Relaxed structures: ScNbO4

In ScNbO4 at 6 GPa, every Sc atom was replaced by Al, V or La. Each began in the structure of ScNbO4, and the atoms and the lattice relaxed at 6 GPa within its symmetry.

ScNbO4 (P-4m2), at 6 GPa, relaxed in PBEsol (GPAW):
{"group": "P-4m2", "cell": {"a": 3.449, "c": 5.072}, "sites": [["Nb", "1a", 0, 0, 0], ["O", "2g", 0, 0.5, 0.289], ["O", "2g", 0, 0.5, 0.8163], ["Sc", "1c", 0.5, 0.5, 0.5]]}

AlNbO4 (P-4m2), at 6 GPa, relaxed in PBEsol (GPAW):
{"group": "P-4m2", "cell": {"a": 3.349, "c": 5.046}, "sites": [["Al", "1c", 0.5, 0.5, 0.5], ["Nb", "1a", 0, 0, 0], ["O", "2g", 0, 0.5, 0.3264], ["O", "2g", 0, 0.5, 0.827]]}

VNbO4 (P-4m2), at 6 GPa, spin-polarized, relaxed in PBEsol (GPAW):
{"group": "P-4m2", "cell": {"a": 3.395, "c": 4.958}, "sites": [["Nb", "1a", 0, 0, 0], ["O", "2g", 0, 0.5, 0.2993], ["O", "2g", 0, 0.5, 0.8064], ["V", "1c", 0.5, 0.5, 0.5]]}

LaNbO4 (P-4m2), at 6 GPa, relaxed in PBEsol (GPAW):
{"group": "P-4m2", "cell": {"a": 3.568, "c": 5.617}, "sites": [["La", "1c", 0.5, 0.5, 0.5], ["Nb", "1a", 0, 0, 0], ["O", "2g", 0, 0.5, 0.2502], ["O", "2g", 0, 0.5, 0.8326]]}
